Relaxed structures: Zr5TeS3

In Zr5TeS3, every Zr atom was replaced by Ti or Hf. Each began in the structure of Zr5TeS3, and the atoms and the lattice relaxed within its symmetry.

Ti5TeS3 (Cm), relaxed in PBEsol (VASP):
{"group": "Cm", "cell": {"a": 13.333, "b": 3.378, "c": 9.17, "beta": 132.71}, "sites": [["S", "2a", 0.2477, 0.5, 0.8036], ["S", "2a", 0.2479, 0, 0.1808], ["S", "2a", 0.4442, 0.5, 0.6703], ["Te", "2a", 0.0526, 0, 0.3582], ["Ti", "2a", 0.0006, 0, 0.0003], ["Ti", "2a", 0.1249, 0.5, 0.9163], ["Ti", "2a", 0.2015, 0.5, 0.324], ["Ti", "2a", 0.3193, 0, 0.6885], ["Ti", "2a", 0.3614, 0, 0.058]]}

Hf5TeS3 (Cm), relaxed in PBEsol (VASP):
{"group": "Cm", "cell": {"a": 14.308, "b": 3.456, "c": 9.865, "beta": 132.78}, "sites": [["Hf", "2a", 0.0017, 0, 0.0024], ["Hf", "2a", 0.1271, 0.5, 0.9182], ["Hf", "2a", 0.2028, 0.5, 0.3288], ["Hf", "2a", 0.3141, 0, 0.6791], ["Hf", "2a", 0.3595, 0, 0.0576], ["S", "2a", 0.2451, 0.5, 0.7966], ["S", "2a", 0.2516, 0, 0.1873], ["S", "2a", 0.4481, 0.5, 0.6753], ["Te", "2a", 0.0499, 0, 0.3546]]}

Ti5TeS3 (Cm), held on the lattice of Zr5TeS3, relaxed in r2SCAN (VASP):
{"group": "Cm", "cell": {"a": 14.605, "b": 3.63, "c": 9.946, "beta": 132.6}, "sites": [["S", "2a", 0.2312, 0, 0.1493], ["S", "2a", 0.267, 0.5, 0.8368], ["S", "2a", 0.4442, 0.5, 0.6974], ["Te", "2a", 0.0654, 0, 0.3458], ["Ti", "2a", 0.0007, 0, 0.0008], ["Ti", "2a", 0.1256, 0.5, 0.915], ["Ti", "2a", 0.1721, 0.5, 0.261], ["Ti", "2a", 0.3362, 0, 0.7321], ["Ti", "2a", 0.3575, 0, 0.0618]]}

Ti5TeS3 (Cm), held on the lattice of Zr5TeS3, relaxed in PBEsol (VASP):
{"group": "Cm", "cell": {"a": 14.435, "b": 3.578, "c": 9.88, "beta": 132.69}, "sites": [["S", "2a", 0.2322, 0, 0.1521], ["S", "2a", 0.2663, 0.5, 0.8333], ["S", "2a", 0.4444, 0.5, 0.6982], ["Te", "2a", 0.0643, 0, 0.345], ["Ti", "2a", 0.0012, 0, 0.0017], ["Ti", "2a", 0.1231, 0.5, 0.9149], ["Ti", "2a", 0.1784, 0.5, 0.272], ["Ti", "2a", 0.3313, 0, 0.7222], ["Ti", "2a", 0.3587, 0, 0.0606]]}
